Relaxed structures: Ca3SnO

One point defect at a time was put into Ca3SnO: Ca vacancy; Sn vacancy. The perfect cell has 35 atoms. Its lattice was held, and the atoms relaxed.

A neutral Ca vacancy in Ca3SnO (Pm-3m), 35-atom cell, relaxed in PBEsol:
34
Lattice="4.7738 -4.7738 -4.7738 -4.7738 0 -9.5476 9.5476 4.7738 0" pbc="T T T"
Ca 0.081 -2.527 -11.923
Ca 4.697 -2.526 -11.933
O 2.397 -2.214 -11.945
Ca 7.096 0.001 -11.9
O 7.17 2.376 -11.921
Ca 2.381 -2.485 -9.633
Sn 0.08 -0.011 -9.618
Sn 4.774 0 -9.548
Sn 9.467 0.011 -9.478
Ca 2.384 2.402 -9.542
Ca 7.166 2.485 -9.462
O 2.378 -2.376 -7.174
Ca 4.78 -2.426 -7.16
Ca -0.081 -2.247 -7.172
Ca 2.451 -0.001 -7.195
Ca 11.868 0.034 -7.162
O 7.151 2.214 -7.151
O 2.387 2.387 -7.161
Ca 4.851 2.526 -7.162
O 7.165 -2.44 -7.139
Ca 7.138 -0.036 -7.095
Ca 7.159 2.545 -4.861
Ca 2.387 -2.387 -4.774
Sn 4.782 -0.01 -4.78
Sn 9.539 0.01 -4.768
Sn 14.256 -0.004 -4.824
Ca 2.389 2.372 -4.779
Ca 7.163 -2.545 -4.687
Sn 0.065 0.004 -4.724
Ca 7.183 0.036 -2.452
Ca 2.454 -0.034 -2.385
Ca 4.774 2.387 -2.387
O 7.156 2.44 -2.409
Ca 9.542 2.426 -2.387

A neutral Sn vacancy in Ca3SnO (Pm-3m), 35-atom cell, relaxed in PBEsol:
{"group": "R-3", "cell": {"a": 17.862, "c": 8.268}, "sites": [["Ca", "9e", 0, 0.5, 0], ["Ca", "18f", 0.0242, 0.1208, 0.337], ["Ca", "18f", 0.0242, 0.62, 0.3309], ["Ca", "18f", 0.0731, 0.8546, 0.9991], ["O", "3b", 0, 0, 0.5], ["O", "18f", 0.0474, 0.2374, 0.1666], ["Sn", "18f", 0.0473, 0.2368, 0.6691]]}
